Relaxed structures: GeTe

The crystal structure of GeTe was changed from rocksalt to Pbcn, Pnma, R3m or wurtzite. The composition was held, and the atoms and the lattice relaxed within each structure's symmetry.

GeTe (Ibam), relaxed in r2SCAN+rVV10 (VASP):
{"group": "Ibam", "cell": {"a": 10.268, "b": 13.937, "c": 4.013}, "sites": [["Ge", "8j", 0.103, 0.244, 0.5], ["Te", "8j", 0.1906, 0.1237, 0]]}

GeTe (Ibam), relaxed in LDA (CP2K):
{"group": "Ibam", "cell": {"a": 10.142, "b": 13.426, "c": 3.996}, "sites": [["Ge", "8j", 0.1021, 0.2467, 0.5], ["Te", "8j", 0.1846, 0.1211, 0]]}

GeTe (R3m), relaxed in r2SCAN+rVV10 (VASP):
{"group": "R3m", "cell": {"a": 4.174, "c": 10.819}, "sites": [["Ge", "3a", 0, 0, 0.0058], ["Te", "3a", 0, 0, 0.4732]]}

GeTe (P63mc), unstable to distortion according to a learned potential, relaxed in r2SCAN+rVV10 (VASP):
{"group": "P6_3mc", "cell": {"a": 5.032, "c": 6.113}, "sites": [["Ge", "2b", "1/3", "2/3", 0.9607], ["Te", "2b", "1/3", "2/3", 0.4153]]}

GeTe (P63mc), unstable to distortion according to a learned potential, relaxed in LDA (CP2K):
{"group": "P6_3mc", "cell": {"a": 4.976, "c": 5.999}, "sites": [["Ge", "2b", "1/3", "2/3", 0.9549], ["Te", "2b", "1/3", "2/3", 0.4211]]}
